Crystal record: TiSn2C3 (P3m1)

This crystal was derived from GeSi2C3 (P3m1; itself made from Si by substitution) by replacing Ge by Ti, then replacing Si by Sn.

We optimised the atoms and lattice with plane-wave PBEsol in Quantum ESPRESSO, keeping the symmetry. For comparison we relaxed it with the machine-learned potential MACE-MPA-0.

Computing times, on virtual CPUs of a shared server
Method | k-points | One run
PBEsol (Quantum ESPRESSO) | 15×15×4 | 1.9 min on 8 CPUs
TPSS (VASP) | 15×15×4 | not given
MACE-MPA-0 | n/a | under 1 s on 1 CPU
One run is the wall time to compute the 6-atom cell from scratch, at fixed geometry with those k-points, plus any analysis of its bands, orbitals and charges, which differs between methods.

A machine-learned potential finds that this structure, once disturbed, distorts and gains at least 648 meV per atom. The density of states is a broadened average over interpolated bands, and can be 20% or more from the value at the Fermi level itself. The formation energy's elemental references include diamond-cubic C.

data_TiSn2C3
_symmetry_space_group_name_H-M 'P3m1'
_symmetry_Int_Tables_number 156
_cell_length_a 3.107
_cell_length_b 3.107
_cell_length_c 10.245
_cell_angle_alpha 90
_cell_angle_beta 90
_cell_angle_gamma 120
loop_
_atom_site_label
_atom_site_fract_x
_atom_site_fract_y
_atom_site_fract_z
C1 0 0 0.2723
C2 0.3333 0.6667 0.2202
C3 0 0 0.4139
Sn1 0.6667 0.3333 0.5199
Sn2 0.6667 0.3333 0.8008
Ti1 0.3333 0.6667 0.0229

Formation energy (eV/atom): PBEsol gives 1.065, MACE-MPA-0 gives 0.963
Volume per atom (Å³): PBEsol gives 14.27, MACE-MPA-0 gives 14.56
Density of states at E_F (states/eV per atom): PBEsol gives 0.51

It has no band gap in PBEsol.

At 0 K, MACE-MPA-0 finds it unstable, with imaginary vibration at the zone centre (down to 479i cm⁻¹). In PBEsol it is unstable against its elements.